Relaxed structures: Ag

Films of Ag with (111) faces were cut to different thicknesses. Each has the bulk's composition, and bare surfaces. The in-plane lattice was held at the bulk's, and all atoms relaxed.

The (111) surface of Ag (Fm-3m), 4.7 Å film, relaxed in PBEsol (GPAW):
2
Lattice="2.8644 0 0 -1.4322 2.4806 0 0 0 15.3392" pbc="T T F"
Ag 0 1.654 6.486
Ag 1.432 0.827 8.854

The (111) surface of Ag (Fm-3m), 14.0 Å film, relaxed in PBEsol (GPAW):
6
Lattice="2.8644 0 0 -1.4322 2.4806 0 0 0 24.6961" pbc="T T F"
Ag 0 1.654 6.534
Ag 1.432 0.827 8.859
Ag 0 0 11.186
Ag 0 1.654 13.511
Ag 1.432 0.827 15.837
Ag 0 0 18.162

The (111) surface of Ag (Fm-3m), 18.7 Å film, relaxed in PBEsol (GPAW):
8
Lattice="2.8644 0 0 -1.4322 2.4806 0 0 0 29.3745" pbc="T T F"
Ag 0 1.654 6.546
Ag 1.432 0.827 8.867
Ag 0 0 11.191
Ag 0 1.654 13.518
Ag 1.432 0.827 15.856
Ag 0 0 18.183
Ag 0 1.654 20.507
Ag 1.432 0.827 22.829
